Relaxed structures: SrAuIn

Films of SrAuIn with (010) faces were cut to different thicknesses. Each has the bulk's composition, and bare surfaces. The in-plane lattice was held at the bulk's, and all atoms relaxed.

The (010) surface of SrAuIn (Pnma), 4.7 Å film, relaxed in r2SCAN:
12
Lattice="8.5014 0 0 0 7.7397 0 0 0 15.3712" pbc="T T F"
Sr 3.091 3.591 6.236
Sr 1.16 7.461 6.236
In 7.895 2.937 6.374
In 4.857 6.807 6.374
Au 5.511 1.719 7.041
Au 7.241 5.589 7.041
Au 1.26 2.151 8.331
Au 2.991 6.021 8.331
In 3.644 0.933 8.997
In 0.606 4.803 8.997
Sr 7.342 0.279 9.135
Sr 5.41 4.149 9.135

The (010) surface of SrAuIn (Pnma), 4.7 Å film, relaxed in PBEsol:
12
Lattice="8.4315 0 0 0 7.6527 0 0 0 15.3712" pbc="T T F"
Sr 3.041 3.559 6.269
Sr 1.175 7.385 6.269
In 7.838 2.896 6.389
In 4.809 6.723 6.389
Au 5.457 1.708 7.018
Au 7.191 5.534 7.018
Au 1.241 2.119 8.353
Au 2.975 5.945 8.353
In 3.623 0.93 8.982
In 0.593 4.756 8.982
Sr 7.256 0.268 9.102
Sr 5.391 4.094 9.102

The (010) surface of SrAuIn (Pnma), 7.1 Å film, relaxed in r2SCAN:
18
Lattice="8.5014 0 0 0 7.7397 0 0 0 17.7423" pbc="T T F"
In 8.009 2.817 6.465
Sr 2.907 3.6 6.53
In 4.743 6.687 6.465
Sr 1.344 7.47 6.53
Au 5.459 1.698 6.684
Au 7.293 5.568 6.684
Sr 6.956 0.18 8.871
In 3.631 1.098 8.871
Au 1.03 2.122 8.871
Sr 5.796 4.049 8.871
In 0.62 4.968 8.871
Au 3.221 5.992 8.871
Au 5.459 1.698 11.058
Au 7.293 5.568 11.058
Sr 2.907 3.6 11.212
Sr 1.344 7.47 11.212
In 8.009 2.817 11.278
In 4.743 6.687 11.278

The (010) surface of SrAuIn (Pnma), 7.1 Å film, relaxed in PBEsol:
18
Lattice="8.4315 0 0 0 7.6527 0 0 0 17.7423" pbc="T T F"
In 7.925 2.77 6.486
In 4.722 6.596 6.486
Sr 2.863 3.57 6.567
Sr 1.353 7.396 6.567
Au 5.387 1.677 6.694
Au 7.26 5.503 6.694
Sr 6.896 0.179 8.871
In 3.607 1.098 8.871
Au 1.01 2.101 8.871
Sr 5.751 4.005 8.871
In 0.609 4.924 8.871
Au 3.206 5.927 8.871
Au 5.387 1.677 11.049
Au 7.26 5.503 11.049
Sr 2.863 3.57 11.175
Sr 1.353 7.396 11.175
In 7.925 2.77 11.257
In 4.722 6.596 11.257

The (010) surface of SrAuIn (Pnma), 9.5 Å film, relaxed in r2SCAN:
24
Lattice="8.5014 0 0 0 7.7397 0 0 0 20.1135" pbc="T T F"
In 8.016 2.966 6.388
In 4.737 6.836 6.388
Sr 2.95 3.717 6.485
Sr 1.301 7.587 6.485
Au 5.517 1.808 6.744
Au 7.235 5.678 6.744
Au 0.975 2.216 8.75
Au 3.276 6.086 8.75
In 3.665 1.215 8.844
In 0.586 5.085 8.844
Sr 6.922 0.206 9.006
Sr 5.83 4.076 9.006
Sr 2.671 3.664 11.107
Sr 1.579 7.534 11.107
In 7.916 2.655 11.27
In 4.836 6.525 11.27
Au 5.226 1.654 11.364
Au 7.527 5.524 11.364
Au 1.267 2.062 13.37
Au 2.984 5.932 13.37
Sr 7.2 0.153 13.628
Sr 5.552 4.023 13.628
In 3.765 0.904 13.725
In 0.486 4.774 13.725

The (010) surface of SrAuIn (Pnma), 9.5 Å film, relaxed in PBEsol:
24
Lattice="8.4315 0 0 0 7.6527 0 0 0 20.1135" pbc="T T F"
In 7.931 2.911 6.435
In 4.716 6.737 6.435
Sr 2.904 3.677 6.538
Sr 1.311 7.503 6.538
Au 5.444 1.779 6.767
Au 7.204 5.605 6.767
Au 0.965 2.18 8.774
Au 3.25 6.007 8.774
In 3.635 1.201 8.868
In 0.581 5.028 8.868
Sr 6.867 0.196 9.008
Sr 5.781 4.022 9.008
Sr 2.651 3.63 11.106
Sr 1.565 7.457 11.106
In 7.851 2.625 11.246
In 4.797 6.451 11.246
Au 5.181 1.646 11.339
Au 7.466 5.472 11.339
Au 1.228 2.048 13.347
Au 2.988 5.874 13.347
Sr 7.12 0.15 13.576
Sr 5.527 3.976 13.576
In 3.715 0.916 13.679
In 0.5 4.742 13.679
